Relaxed structures: IrCo3

The amount of Zn in IrCo3 was varied, by putting it in place of one Co atom (next to 8 Co and 4 Ir) in cells of 32, 16 and 8 atoms. In each cell the atoms and the lattice relaxed.

IrCo3 (Cmmm), spin-polarized, relaxed in PBEsol:
{"group": "Cmmm", "cell": {"a": 5.064, "b": 7.076, "c": 2.562}, "sites": [["Co", "2d", 0, 0, 0.5], ["Co", "4e", 0.25, 0.25, 0], ["Ir", "2c", 0, 0.5, 0.5]]}

Zn substituting for Co (next to 8 Co and 4 Ir) in IrCo3 (Cmmm), 4.17% Zn, spin-polarized, relaxed in PBEsol:
{"group": "C2/m", "cell": {"a": 10.159, "b": 10.278, "c": 8.718, "beta": 125.61}, "sites": [["Co", "2a", 0, 0, 0], ["Co", "2b", 0, 0.5, 0], ["Co", "2d", 0, 0.5, 0.5], ["Co", "4e", 0.25, 0.25, 0], ["Co", "4f", 0.25, 0.25, 0.5], ["Co", "4g", 0, 0.2504, 0], ["Co", "4h", 0, 0.2538, 0.5], ["Co", "4i", 0.2456, 0.5, 0.4981], ["Co", "4i", 0.2484, 0, 0.9982], ["Co", "8j", 0.0004, 0.3756, 0.7495], ["Co", "8j", 0.0013, 0.1286, 0.7552], ["Ir", "8j", 0.2462, 0.3738, 0.2464], ["Ir", "8j", 0.25, 0.1247, 0.25], ["Zn", "2c", 0, 0, 0.5]]}

Zn substituting for Co (next to 8 Co and 4 Ir) in IrCo3 (Cmmm), 8.33% Zn, spin-polarized, relaxed in PBEsol:
{"group": "C2/m", "cell": {"a": 10.185, "b": 5.149, "c": 8.733, "beta": 125.56}, "sites": [["Co", "2b", 0, 0.5, 0], ["Co", "2c", 0, 0, 0.5], ["Co", "2d", 0, 0.5, 0.5], ["Co", "4i", 0.2423, 0.5, 0.9964], ["Co", "4i", 0.2483, 0, 0.4973], ["Co", "8j", 0.0024, 0.2577, 0.2552], ["Ir", "8j", 0.2459, 0.2476, 0.7466], ["Zn", "2a", 0, 0, 0]]}

Zn substituting for Co (next to 8 Co and 4 Ir) in IrCo3 (Cmmm), 16.7% Zn, spin-polarized, relaxed in PBEsol:
8
Lattice="2.5438 3.5626 2.5904 -2.5438 -3.5626 2.5904 2.5502 -3.5673 2.5904" pbc="T T T"
Co 0 0 1.295
Zn -1.272 -1.781 2.59
Co 1.275 -1.784 2.59
Co 1.272 1.781 2.59
Ir 0.003 -3.565 3.886
Co 0 0 3.886
Ir 2.547 -0.002 3.886
Co 1.275 -1.784 5.181
